Relaxed structures: Pb2SeTe

Films of Pb2SeTe with (11-20) faces were cut to different thicknesses. Each has the bulk's composition, and bare surfaces. Indices refer to the conventional cell of the ordered crystal (R-3m). The in-plane lattice was held at the bulk's, and all atoms relaxed.

The (11-20) surface of Pb2SeTe (R-3m), 6.6 Å film, relaxed in PBEsol (GPAW):
12
Lattice="7.6602 -0.0025 0 -2.5569 7.2302 0 0 0 17.426" pbc="T T F"
Te 3.83 -0.001 6.459
Pb 1.109 1.791 6.642
Pb 3.994 5.436 6.642
Se -1.278 3.615 6.697
Se 0 0 8.713
Pb 5.138 1.789 8.713
Te 2.552 3.614 8.713
Pb -0.034 5.439 8.713
Se -1.278 3.615 10.729
Pb 1.109 1.791 10.784
Pb 3.994 5.436 10.784
Te 3.83 -0.001 10.967
